Relaxed structures: PdPtSbBi

Shear strain was applied to PdPtSbBi between [11-20] and [0001]. The strain is the decrease of the right angle between them, in hundredths of a radian. Only the atoms relaxed in the strained cells.

PdPtSbBi (P3m1), relaxed in PBE (VASP):
{"group": "P3m1", "cell": {"a": 4.273, "c": 5.664}, "sites": [["Bi", "1c", "2/3", "1/3", 0.7543], ["Pd", "1a", 0, 0, 0.4968], ["Pt", "1a", 0, 0, 0.0092], ["Sb", "1b", "1/3", "2/3", 0.2396]]}

PdPtSbBi (P3m1), +1.8% shear strain between [11-20] and [0001], relaxed in PBE (VASP):
4
Lattice="2.1367 0.0192 3.7009 2.1367 0.0192 -3.7009 0.051 5.6636 0" pbc="T T T"
Sb 2.141 1.375 -1.235
Pt 4.264 0.091 0
Pd 0.04 2.814 0.001
Bi 2.179 4.292 1.234

PdPtSbBi (P3m1), +3.6% shear strain between [11-20] and [0001], relaxed in PBE (VASP):
4
Lattice="2.1367 0.0385 3.7009 2.1367 0.0385 -3.7009 0.102 5.6636 0" pbc="T T T"
Sb 2.144 1.391 -1.238
Pt 4.255 0.131 -0.002
Pd 0.08 2.816 0.005
Bi 2.221 4.311 1.235

PdPtSbBi (P3m1), +5.4% shear strain between [11-20] and [0001], relaxed in PBE (VASP):
4
Lattice="2.1367 0.0577 3.7009 2.1367 0.0577 -3.7009 0.1529 5.6636 0" pbc="T T T"
Sb 2.147 1.406 -1.244
Pt 4.246 0.171 -0.004
Pd 0.121 2.819 0.011
Bi 2.263 4.331 1.236
